Relaxed structures: Mo2Se3Te

The Se and Te atoms of Mo2Se3Te were arranged in different patterns on the sites that they share. All patterns used one cell of 12 atoms with 8 of these sites, and the atoms and the lattice relaxed.

Mo2Se3Te (P-3m1), P-3m1 order with 24% unlike pairs, relaxed in PBE+D3(BJ) (GPAW):
{"group": "P-3m1", "cell": {"a": 3.327, "c": 25.892}, "sites": [["Mo", "2d", "1/3", "2/3", 0.121], ["Mo", "2d", "1/3", "2/3", 0.6219], ["Se", "2d", "1/3", "2/3", 0.3141], ["Se", "2d", "1/3", "2/3", 0.442], ["Se", "2d", "1/3", "2/3", 0.9424], ["Te", "2d", "1/3", "2/3", 0.8059]]}

Mo2Se3Te (P-3m1), P-3m1 order with 6% unlike pairs, relaxed in PBE+D3(BJ) (GPAW):
{"group": "P-3m1", "cell": {"a": 3.327, "c": 25.915}, "sites": [["Mo", "2d", "1/3", "2/3", 0.1355], ["Mo", "2d", "1/3", "2/3", 0.6218], ["Se", "2d", "1/3", "2/3", 0.3143], ["Se", "2d", "1/3", "2/3", 0.4421], ["Se", "2d", "1/3", "2/3", 0.8012], ["Te", "2d", "1/3", "2/3", 0.9375]]}
